Tetragonal LaTiNi2Zn from first principles

LaTiNi2Zn was modelled from LaTiPt2Zn (I-4m2) by replacing Pt by Ni.

r2SCAN: meta-GGA DFT (our DFT code), gave the structure
HSE06: hybrid DFT (our DFT code), relaxed for itself
PBEsol: plane-wave DFT (our DFT code), relaxed for itself
SevenNet-l3i5: machine-learned potential, relaxed for itself

Computing times, on virtual CPUs of a shared AMD EPYC server
Method | k-points | One run
r2SCAN (our DFT code) | 10×10×10 | 50 s on 1 CPU
PBEsol (our DFT code) | 10×10×10 | 45 s on 1 CPU
r2SCAN+rVV10 (our DFT code) | 10×10×10 | 37 s on 1 CPU
OFR2 (VASP) | 10×10×10 | not given
HSE06 (our DFT code) | 8×8×8 | 2 min on 6 CPUs
SevenNet-l3i5 | n/a | under 1 s on 1 CPU
One run is the wall time to compute the 5-atom cell from scratch, at fixed geometry with those k-points, plus any analysis of its bands, orbitals and charges, which differs between methods.

The properties listed below are for a state with no moment on Ni. HSE06 tends to make a metal's bands too wide and its moments too large, so a GGA is often nearer to measurement. The density of states is a broadened average over interpolated bands, and can be 20% or more from the value at the Fermi level itself.

Formation energy (eV/atom): r2SCAN gives −0.279, HSE06 gives −0.243, PBEsol gives −0.296, SevenNet-l3i5 gives −0.386
Volume per atom (Å³): r2SCAN gives 17.32, HSE06 gives 17.48, PBEsol gives 16.82, SevenNet-l3i5 gives 17.57
Bulk modulus (GPa): PBEsol gives 107, SevenNet-l3i5 gives 110
Density of states at E_F (states/eV per atom): r2SCAN gives 1.12, HSE06 gives 0.81, PBEsol gives 1.17
Shear modulus (GPa): PBEsol gives 15, SevenNet-l3i5 gives 20
Debye temperature from elasticity (K): PBEsol gives 192, SevenNet-l3i5 gives 218
Highest phonon at Γ (cm⁻¹): r2SCAN gives 220, HSE06 gives 224, PBEsol gives 228, SevenNet-l3i5 gives 211

It has no band gap in r2SCAN. It has none in HSE06 either.

At 0 K, r2SCAN finds no imaginary vibration at the zone centre.

{"space_group": "I-4m2 (No. 119)", "abc_angstrom": [3.943, 3.943, 11.139], "angles": [90, 90, 90], "sites": [["Ti", "2c", 0, 0.5, 0.25], ["Zn", "2d", 0.5, 0, 0.25], ["La", "2a", 0, 0, 0], ["Ni", "4e", 0, 0, 0.3895]]}